Relaxed structures: Pt2Si3

Films of Pt2Si3 with (0001) faces were cut to different thicknesses. Each has the bulk's composition, and bare surfaces. The in-plane lattice was held at the bulk's, and all atoms relaxed.

The (0001) surface of Pt2Si3 (P63/mmc), 6.0 Å film, relaxed in PBEsol (VASP):
5
Lattice="3.9046 0 0 -1.9523 3.3814 0 0 0 17.4198" pbc="T T F"
Si 1.952 1.127 6.715
Pt 0 2.254 7.357
Si 0 0 8.71
Pt 0 2.254 10.063
Si 1.952 1.127 10.705

The (0001) surface of Pt2Si3 (P63/mmc), 12.0 Å film, relaxed in PBEsol (VASP):
10
Lattice="3.9046 0 0 -1.9523 3.3814 0 0 0 23.4059" pbc="T T F"
Si 1.952 1.127 6.712
Pt 0 2.254 7.358
Si 0 0 8.736
Pt 0 2.254 10.063
Si 1.952 1.127 10.918
Si 0 2.254 12.488
Pt 1.952 1.127 13.343
Si 0 0 14.67
Pt 1.952 1.127 16.048
Si 0 2.254 16.694

The (0001) surface of Pt2Si3 (P63/mmc), 18.0 Å film, relaxed in PBEsol (VASP):
15
Lattice="3.9046 0 0 -1.9523 3.3814 0 0 0 29.3919" pbc="T T F"
Si 1.952 1.127 6.72
Pt 0 2.254 7.364
Si 0 0 8.737
Pt 0 2.254 10.067
Si 1.952 1.127 10.926
Si 0 2.254 12.493
Pt 1.952 1.127 13.347
Si 0 0 14.696
Pt 1.952 1.127 16.045
Si 0 2.254 16.899
Si 1.952 1.127 18.466
Pt 0 2.254 19.325
Si 0 0 20.655
Pt 0 2.254 22.028
Si 1.952 1.127 22.672
